Relaxed structures: GaBP2

In GaBP2, every Ga atom was replaced by Al or In. Each began in the structure of GaBP2, and the atoms and the lattice relaxed within its symmetry.

AlBP2 (P3m1), held on the lattice of GaBP2, relaxed in PBEsol (Quantum ESPRESSO):
{"group": "P3m1", "cell": {"a": 3.488, "c": 5.911}, "sites": [["Al", "1a", 0, 0, 0.4933], ["B", "1b", "1/3", "2/3", 0.9961], ["P", "1a", 0, 0, 0.0966], ["P", "1b", "1/3", "2/3", 0.664]]}
